Crystal record: Mg2Cu2SnSb (Pmn21)

This crystal was modelled from MgCuSn (F-43m) by making a 2 + 2 superlattice of Sn and Sb (110) planes.

Method
Structure relaxed by r2SCAN in the program VASP. Relaxed separately: the machine-learned potential PET-OMat-S.

Computing times, on virtual CPUs of a shared Intel Xeon server
Method | k-points | One run
r2SCAN (VASP) | 7×5×4 | not given
r2SCAN (GPAW) | 7×5×4 | 16 min on 8 CPUs
PET-OMat-S | n/a | under 1 s on 1 CPU
One run is the wall time to compute the 12-atom cell from scratch, at fixed geometry with those k-points, plus any analysis of its bands, orbitals and charges, which differs between methods.

The density of states is a broadened average over interpolated bands, and can be 20% or more from the value at the Fermi level itself.

Properties
Formation energy (eV/atom): r2SCAN gives −0.267, PET-OMat-S gives −0.221
Volume per atom (Å³): r2SCAN gives 19.58, PET-OMat-S gives 20.12
Bulk modulus (GPa): PET-OMat-S gives 68
Density of states within 0.4 eV of E_F (states/eV per atom): r2SCAN gives 0.25

It has no band gap in r2SCAN.

Stability
At 0 K, PET-OMat-S finds no imaginary vibration in a supercell of 48 atoms.

Structure
data_Mg2Cu2SnSb
_symmetry_space_group_name_H-M 'Pmn21'
_symmetry_Int_Tables_number 31
_cell_length_a 4.347
_cell_length_b 8.756
_cell_length_c 6.174
_cell_angle_alpha 90
_cell_angle_beta 90
_cell_angle_gamma 90
loop_
_atom_site_label
_atom_site_fract_x
_atom_site_fract_y
_atom_site_fract_z
Mg1 0 0.1304 0.7485
Mg2 0 0.6194 0.7528
Cu1 0 0.8752 0.9963
Cu2 0 0.3742 0.0041
Sb1 0 0.1234 0.2474
Sn1 0 0.6256 0.251